Relaxed structures: Np2NSb

Films of Np2NSb with (11-20) faces were cut to different thicknesses. Each has the bulk's composition, and bare surfaces. Indices refer to the conventional cell of the ordered crystal (R-3m). The in-plane lattice was held at the bulk's, and all atoms relaxed.

The (11-20) surface of Np2NSb (R-3m), 5.0 Å film, spin-polarized, relaxed in PBEsol:
12
Lattice="8.1873 -0.0061 0 -1.3527 5.6124 0 0 0 16.3284" pbc="T T F"
Sb -0.676 2.806 6.279
Np 2.428 1.454 6.518
Np 4.406 4.153 6.518
N 4.094 -0.003 6.695
Sb 0 0 8.164
Np 5.367 1.303 8.164
N 3.417 2.803 8.164
Np 1.468 4.304 8.164
N 4.094 -0.003 9.633
Np 2.428 1.454 9.81
Np 4.406 4.153 9.81
Sb -0.676 2.806 10.049

The (11-20) surface of Np2NSb (R-3m), 6.7 Å film, spin-polarized, relaxed in PBEsol:
16
Lattice="8.1873 -0.0061 0 -1.3527 5.6124 0 0 0 17.9926" pbc="T T F"
Sb -0.676 2.806 6.407
Np 2.534 1.531 6.471
Np 4.3 4.076 6.471
N 4.094 -0.003 6.774
Sb 0 0 7.518
N 3.417 2.803 8.154
Np 5.348 1.256 8.28
Np 1.487 4.35 8.28
Np 2.163 1.544 9.713
Np 4.671 4.062 9.713
N 4.094 -0.003 9.839
Sb -0.676 2.806 10.474
N 3.417 2.803 11.219
Np 4.977 1.269 11.522
Np 1.858 4.337 11.522
Sb 0 0 11.585

The (11-20) surface of Np2NSb (R-3m), 8.3 Å film, spin-polarized, relaxed in PBEsol:
20
Lattice="8.1873 -0.0061 0 -1.3527 5.6124 0 0 0 19.6568" pbc="T T F"
Np 2.5 1.55 6.542
Np 4.335 4.056 6.542
Sb -0.676 2.806 6.562
N 4.094 -0.003 6.707
Sb 0 0 7.701
Np 5.283 1.237 8.228
Np 1.551 4.369 8.228
N 3.417 2.803 8.252
N 4.094 -0.003 9.828
Np 2.227 1.482 9.828
Sb -0.676 2.806 9.828
Np 4.607 4.124 9.828
Np 5.283 1.237 11.429
N 3.417 2.803 11.404
Np 1.551 4.369 11.429
Sb 0 0 11.956
N 4.094 -0.003 12.95
Np 2.5 1.55 13.115
Sb -0.676 2.806 13.095
Np 4.335 4.056 13.115

The (11-20) surface of Np2NSb (R-3m), 10.0 Å film, spin-polarized, relaxed in PBEsol:
24
Lattice="8.1873 -0.0061 0 -1.3527 5.6124 0 0 0 21.321" pbc="T T F"
Np 2.51 1.535 6.522
Sb -0.676 2.806 6.534
Np 4.324 4.071 6.522
N 4.094 -0.003 6.723
Sb 0 0 7.647
N 3.417 2.803 8.211
Np 5.294 1.221 8.268
Np 1.541 4.385 8.268
Np 2.255 1.503 9.809
Np 4.579 4.103 9.809
N 4.094 -0.003 9.903
Sb -0.676 2.806 9.902
Sb 0 0 11.419
N 3.417 2.803 11.418
Np 5.256 1.297 11.512
Np 1.579 4.309 11.512
N 4.094 -0.003 13.11
Np 2.217 1.579 13.053
Np 4.617 4.027 13.053
Sb -0.676 2.806 13.674
N 3.417 2.803 14.598
Sb 0 0 14.787
Np 5.001 1.265 14.798
Np 1.834 4.341 14.798
